Relaxed structures: IrIn2

The outermost plane of In on both faces of a (110) film of IrIn2 was replaced by Mg, Zn or Sn. The film has 12 atoms in its cell. They relaxed, at the in-plane lattice that an earlier step gave it.

A (110) film of IrIn2, about 9 Å thick, relaxed in PBEsol:
12
Lattice="4.4707 0 0 0 6.3225 0 0 0 19.7063" pbc="T T F"
In 0 1.644 6.491
In 0 4.679 6.491
Ir 2.235 3.161 6.621
Ir 0 0 8.646
In 2.235 1.598 8.783
In 2.235 4.724 8.783
In 0 1.563 10.924
In 0 4.76 10.924
Ir 2.235 3.161 11.06
Ir 0 0 13.085
In 2.235 1.518 13.216
In 2.235 4.805 13.216

A (110) film of IrIn2, about 9 Å thick, with Mg for the outermost In, relaxed in PBEsol:
12
Lattice="4.4707 0 0 0 6.3225 0 0 0 19.7268" pbc="T T F"
Mg 0 1.688 6.692
Ir 2.235 3.161 6.651
Mg 0 4.634 6.692
Ir 0 0 8.747
In 2.235 1.561 8.741
In 2.235 4.762 8.741
In 0 1.601 10.986
Ir 2.235 3.161 10.98
In 0 4.722 10.986
Mg 2.235 1.473 13.035
Mg 2.235 4.85 13.035
Ir 0 0 13.076

A (110) film of IrIn2, about 9 Å thick, with Zn for the outermost In, relaxed in PBEsol:
12
Lattice="4.4707 0 0 0 6.3225 0 0 0 19.7268" pbc="T T F"
Ir 2.235 3.161 6.742
Zn 0 1.875 6.96
Zn 0 4.448 6.96
Ir 0 0 8.684
In 2.235 1.542 8.782
In 2.235 4.78 8.782
In 0 1.619 10.945
In 0 4.704 10.945
Ir 2.235 3.161 11.043
Zn 2.235 1.287 12.766
Zn 2.235 5.036 12.766
Ir 0 0 12.985

A (110) film of IrIn2, about 9 Å thick, with Sn for the outermost In, relaxed in PBEsol:
12
Lattice="4.4707 0 0 0 6.3225 0 0 0 19.7268" pbc="T T F"
Sn 0 1.648 6.526
Sn 0 4.674 6.526
Ir 2.235 3.161 6.6
Ir 0 0 8.657
In 2.235 1.59 8.786
In 2.235 4.733 8.786
In 0 1.571 10.941
In 0 4.751 10.941
Ir 2.235 3.161 11.07
Ir 0 0 13.127
Sn 2.235 1.513 13.201
Sn 2.235 4.81 13.201
